Relaxed structures: BaO

Biaxial strain was applied to BaO in the (001) plane. Positive strain is tensile. The atoms and the rest of the lattice relaxed, so that the only stress is the imposed one.

BaO (Fm-3m), relaxed in LDA (GPAW):
{"group": "Fm-3m", "cell": {"a": 5.463}, "sites": [["Ba", "4a", 0, 0, 0], ["O", "4b", 0, 0, 0.5]]}

BaO (Fm-3m), -1% biaxial strain in the (001) plane, relaxed in r2SCAN (VASP):
{"group": "I4/mmm", "cell": {"a": 3.88, "c": 5.584}, "sites": [["Ba", "2a", 0, 0, 0], ["O", "2b", 0, 0, 0.5]]}

BaO (Fm-3m), -1% biaxial strain in the (001) plane, relaxed in PBEsol (Quantum ESPRESSO):
{"group": "I4/mmm", "cell": {"a": 3.858, "c": 5.551}, "sites": [["Ba", "2a", 0, 0, 0], ["O", "2b", 0, 0, 0.5]]}

BaO (Fm-3m), -1% biaxial strain in the (001) plane, relaxed in LDA (GPAW):
{"group": "I4/mmm", "cell": {"a": 3.825, "c": 5.498}, "sites": [["Ba", "2a", 0, 0, 0], ["O", "2b", 0, 0, 0.5]]}

BaO (Fm-3m), -0.5% biaxial strain in the (001) plane, relaxed in r2SCAN (VASP):
{"group": "I4/mmm", "cell": {"a": 3.899, "c": 5.563}, "sites": [["Ba", "2a", 0, 0, 0], ["O", "2b", 0, 0, 0.5]]}

BaO (Fm-3m), -0.5% biaxial strain in the (001) plane, relaxed in PBEsol (Quantum ESPRESSO):
{"group": "I4/mmm", "cell": {"a": 3.878, "c": 5.531}, "sites": [["Ba", "2a", 0, 0, 0], ["O", "2b", 0, 0, 0.5]]}

BaO (Fm-3m), -0.5% biaxial strain in the (001) plane, relaxed in LDA (GPAW):
{"group": "I4/mmm", "cell": {"a": 3.844, "c": 5.48}, "sites": [["Ba", "2a", 0, 0, 0], ["O", "2b", 0, 0, 0.5]]}

BaO (Fm-3m), +0.5% biaxial strain in the (001) plane, relaxed in r2SCAN (VASP):
{"group": "I4/mmm", "cell": {"a": 3.939, "c": 5.522}, "sites": [["Ba", "2a", 0, 0, 0], ["O", "2b", 0, 0, 0.5]]}

BaO (Fm-3m), +0.5% biaxial strain in the (001) plane, relaxed in PBEsol (Quantum ESPRESSO):
{"group": "I4/mmm", "cell": {"a": 3.917, "c": 5.492}, "sites": [["Ba", "2a", 0, 0, 0], ["O", "2b", 0, 0, 0.5]]}

BaO (Fm-3m), +0.5% biaxial strain in the (001) plane, relaxed in LDA (GPAW):
{"group": "I4/mmm", "cell": {"a": 3.882, "c": 5.447}, "sites": [["Ba", "2a", 0, 0, 0], ["O", "2b", 0, 0, 0.5]]}

BaO (Fm-3m), +1% biaxial strain in the (001) plane, relaxed in r2SCAN (VASP):
{"group": "I4/mmm", "cell": {"a": 3.958, "c": 5.503}, "sites": [["Ba", "2a", 0, 0, 0], ["O", "2b", 0, 0, 0.5]]}

BaO (Fm-3m), +1% biaxial strain in the (001) plane, relaxed in PBEsol (Quantum ESPRESSO):
{"group": "I4/mmm", "cell": {"a": 3.936, "c": 5.474}, "sites": [["Ba", "2a", 0, 0, 0], ["O", "2b", 0, 0, 0.5]]}

BaO (Fm-3m), +1% biaxial strain in the (001) plane, relaxed in LDA (GPAW):
{"group": "I4/mmm", "cell": {"a": 3.902, "c": 5.431}, "sites": [["Ba", "2a", 0, 0, 0], ["O", "2b", 0, 0, 0.5]]}

BaO (Fm-3m), +1% biaxial strain in the (001) plane, other dimensions held, relaxed in r2SCAN (VASP):
{"group": "I4/mmm", "cell": {"a": 3.958, "c": 5.542}, "sites": [["Ba", "2a", 0, 0, 0], ["O", "2b", 0, 0, 0.5]]}

BaO (Fm-3m), +1% biaxial strain in the (001) plane, other dimensions held, relaxed in PBEsol (Quantum ESPRESSO):
{"group": "I4/mmm", "cell": {"a": 3.936, "c": 5.511}, "sites": [["Ba", "2a", 0, 0, 0], ["O", "2b", 0, 0, 0.5]]}

BaO (Fm-3m), +1% biaxial strain in the (001) plane, other dimensions held, relaxed in LDA (GPAW):
{"group": "I4/mmm", "cell": {"a": 3.902, "c": 5.463}, "sites": [["Ba", "2a", 0, 0, 0], ["O", "2b", 0, 0, 0.5]]}
